Relaxed structures: Hf2GeSiO8

In Hf2GeSiO8, one Hf atom in 4 (site 2 of 2) was replaced by V, Zr or Bi. All runs used one cell of 24 atoms, in which the atoms and the lattice relaxed.

V substituting for Hf (site 2 of 2) in Hf2GeSiO8 (I-4), 1 in 4, spin-polarized, relaxed in PBEsol (VASP):
24
Lattice="2.3787 -2.3792 5.1006 -2.3787 2.3792 5.1006 -4.7544 -4.7554 0" pbc="T T T"
Hf -2.383 -2.384 0
O -3.546 -3.199 1.72
O -1.208 -1.59 1.731
Si 0.001 -2.378 2.555
Hf -2.378 0.001 2.557
O -5.561 -3.557 3.396
O -0.798 -3.619 3.353
O -3.949 -1.197 3.396
O 0.8 -1.138 3.353
O -3.149 -3.736 4.184
O -1.577 -1.075 4.275
Ge -2.35 -7.104 5.102
Hf -4.748 -4.749 5.1
Ge -2.403 -2.409 5.102
O -1.072 -3.196 5.957
O -5.775 -3.137 5.988
O -3.735 -1.617 5.988
O 1.074 -1.561 5.957
O -3.586 -3.935 6.821
O -1.169 -0.787 6.832
Si -2.376 -4.756 7.644
V -4.755 -2.377 7.645
O -3.982 -3.397 9.284
O -0.801 -1.303 9.375

Zr substituting for Hf (site 2 of 2) in Hf2GeSiO8 (I-4), 1 in 4, relaxed in PBEsol (VASP):
24
Lattice="2.3927 -2.3929 5.2153 -2.3927 2.3929 5.2153 -4.7857 -4.7859 0" pbc="T T T"
O -3.579 -3.182 1.77
O -1.213 -1.596 1.784
Zr -2.393 -4.786 2.607
Si -4.786 -2.393 2.608
Si 0 -2.393 2.607
Hf -2.393 0 2.608
O -5.581 -3.609 3.43
O -0.791 -3.597 3.447
O -3.991 -1.177 3.43
O 0.791 -1.188 3.447
O -3.208 -3.71 4.367
O -1.585 -1.062 4.359
Hf 0 -4.784 5.215
Ge -2.387 -2.39 5.215
Ge 2.387 -2.396 5.215
Hf 0 -0.002 5.215
O -5.861 -3.211 6.065
O -1.063 -3.198 6.07
O -3.71 -1.575 6.065
O 1.063 -1.588 6.07
O -3.6 -3.997 6.985
O -1.18 -0.797 6.999
O -3.97 -3.469 9.582
O -0.807 -1.331 9.574

Bi substituting for Hf (site 2 of 2) in Hf2GeSiO8 (I-4), 1 in 4, spin-polarized, relaxed in PBEsol (VASP):
24
Lattice="2.4057 -2.4103 5.3122 -2.4057 2.4103 5.3122 -4.8202 -4.8295 0" pbc="T T T"
O -3.637 -3.145 1.74
O -1.231 -1.619 1.85
Si -4.818 -2.417 2.661
Si -0.002 -2.413 2.659
Hf -2.408 -0.002 2.662
O -5.6 -3.665 3.455
O -4.036 -1.169 3.455
O -0.754 -3.576 3.587
O 0.75 -1.249 3.587
O -1.61 -1.055 4.445
O -3.279 -3.704 4.502
Hf 0.004 -4.807 5.314
Ge -2.375 -2.407 5.303
Ge 2.37 -2.418 5.303
Hf -0.009 -0.018 5.314
O -5.954 -3.299 6.123
O -3.682 -1.535 6.123
O -1.049 -3.198 6.177
O 1.044 -1.627 6.177
O -3.594 -4.099 7.053
O -1.179 -0.796 7.162
Bi -4.818 -2.417 7.957
O -3.952 -3.54 9.815
O -0.801 -1.36 9.757
